Crystal record: CuZrN2 (R-3m)

CuZrN2 was derived from SrZrN2 (R-3m) by replacing Sr by Cu.

How was it computed?
VASP relaxed the cell in PBE, with PBE PAW potentials (N, Cu, Zr_sv), a 520 eV cutoff, Gaussian smearing of 0.1 eV. That geometry also served for all-electron LDA (FLEUR). A copy was also relaxed with the machine-learned potential MACE-MPA-0.

Computing times, on virtual CPUs of a shared server
Method | k-points | One run
PBE (VASP) | 13×13×13 | not given
LDA (FLEUR) | 13×13×13 | 7.5 min on 2 CPUs
MACE-MPA-0 | n/a | under 1 s on 1 CPU
One run is the wall time to compute the 4-atom cell from scratch, at fixed geometry with those k-points, plus any analysis of its bands, orbitals and charges, which differs between methods.

A machine-learned potential finds that this structure, once disturbed, distorts and gains at least 112 meV per atom. The density of states is a broadened average over interpolated bands, and can be 20% or more from the value at the Fermi level itself. The Fermi velocity is from interpolated bands, which at times puts it 10 to 20% too low. The spins were started parallel, and another order may lie lower.

What does the calculation predict?
Property | PBE | MACE-MPA-0 | LDA
Formation energy (eV/atom) | −0.469 | −0.526 | n/a
Spin moment per atom (μB) | 0.17 | n/a | 0.00
Volume per atom (Å³) | 11.17 | 11.00 | n/a
Density of states at E_F (states/eV per atom) | 0.79 | n/a | 0.93
Mean Fermi velocity (10⁵ m/s) | 2.8 | n/a | 2.8

It has no band gap in PBE, and the states at the Fermi level are mainly Cu d and N p.

What is known of its stability?
At 0 K, MACE-MPA-0 finds it unstable against strain.

Where are the atoms?
The crystal is trigonal (R-3m). Its primitive cell in extended XYZ format, in Å:
4
Lattice="1.6358 2.8333 0 -1.6358 2.8333 0 0 -1.8889 4.822" pbc="T T T"
N 0 3.778 1.258
N 0 0 3.564
Cu 0 0 0
Zr 0 1.889 2.411